Relaxed structures: Cs3Bi2

In Cs3Bi2, every Cs atom was replaced by Na, K or Rb. Each began in the structure of Cs3Bi2, and the atoms and the lattice relaxed within its symmetry.

Cs3Bi2 (C2/c), relaxed in PBEsol (VASP):
{"group": "C2/c", "cell": {"a": 9.91, "b": 10.357, "c": 10.005, "beta": 104.72}, "sites": [["Bi", "8f", 0.0965, 0.2131, 0.16], ["Cs", "4e", 0, 0.154, 0.75], ["Cs", "8f", 0.2076, 0.4517, 0.4818]]}

Cs3Bi2 (C2/c), relaxed in PBE (SIESTA):
{"group": "C2/c", "cell": {"a": 10.281, "b": 10.616, "c": 10.146, "beta": 104.36}, "sites": [["Bi", "8f", 0.0957, 0.212, 0.1578], ["Cs", "4e", 0, 0.1567, 0.75], ["Cs", "8f", 0.205, 0.4502, 0.4829]]}

Na3Bi2 (C2/c), relaxed in PBEsol (VASP):
{"group": "C2/c", "cell": {"a": 8.468, "b": 8.814, "c": 8.209, "beta": 103.22}, "sites": [["Bi", "8f", 0.1251, 0.2236, 0.1412], ["Na", "4e", 0, 0.1333, 0.75], ["Na", "8f", 0.1956, 0.4367, 0.491]]}

Na3Bi2 (C2/c), relaxed in PBE (SIESTA):
{"group": "C2/c", "cell": {"a": 8.644, "b": 8.946, "c": 8.361, "beta": 103.62}, "sites": [["Bi", "8f", 0.1262, 0.2233, 0.142], ["Na", "4e", 0, 0.1338, 0.75], ["Na", "8f", 0.1945, 0.4367, 0.4905]]}

K3Bi2 (C2/c), relaxed in PBEsol (VASP):
{"group": "C2/c", "cell": {"a": 9.269, "b": 9.737, "c": 9.218, "beta": 104.51}, "sites": [["Bi", "8f", 0.1054, 0.2179, 0.1518], ["K", "4e", 0, 0.1521, 0.75], ["K", "8f", 0.2053, 0.4462, 0.4862]]}

K3Bi2 (C2/c), relaxed in PBE (SIESTA):
{"group": "C2/c", "cell": {"a": 9.467, "b": 9.953, "c": 9.343, "beta": 104.01}, "sites": [["Bi", "8f", 0.1074, 0.2189, 0.1512], ["K", "4e", 0, 0.1505, 0.75], ["K", "8f", 0.2036, 0.4452, 0.4868]]}

Rb3Bi2 (C2/c), relaxed in PBEsol (VASP):
{"group": "C2/c", "cell": {"a": 9.662, "b": 10.011, "c": 9.665, "beta": 105.61}, "sites": [["Bi", "8f", 0.0986, 0.2129, 0.1562], ["Rb", "4e", 0, 0.1581, 0.75], ["Rb", "8f", 0.2064, 0.4504, 0.4832]]}

Rb3Bi2 (C2/c), relaxed in PBE (SIESTA):
{"group": "C2/c", "cell": {"a": 9.9, "b": 10.262, "c": 9.779, "beta": 104.54}, "sites": [["Bi", "8f", 0.1004, 0.215, 0.1546], ["Rb", "4e", 0, 0.1571, 0.75], ["Rb", "8f", 0.2052, 0.4487, 0.4861]]}

Rb3Bi2 (C2/c), held on the lattice of Cs3Bi2, relaxed in PBEsol (VASP):
{"group": "C2/c", "cell": {"a": 9.911, "b": 10.356, "c": 10.005, "beta": 104.71}, "sites": [["Bi", "8f", 0.0968, 0.2138, 0.1578], ["Rb", "4e", 0, 0.1556, 0.75], ["Rb", "8f", 0.2091, 0.4478, 0.4825]]}

Rb3Bi2 (C2/c), held on the lattice of Cs3Bi2, relaxed in PBE (SIESTA):
{"group": "C2/c", "cell": {"a": 10.281, "b": 10.62, "c": 10.144, "beta": 104.38}, "sites": [["Bi", "8f", 0.097, 0.2144, 0.1567], ["Rb", "4e", 0, 0.155, 0.75], ["Rb", "8f", 0.2066, 0.4463, 0.4836]]}
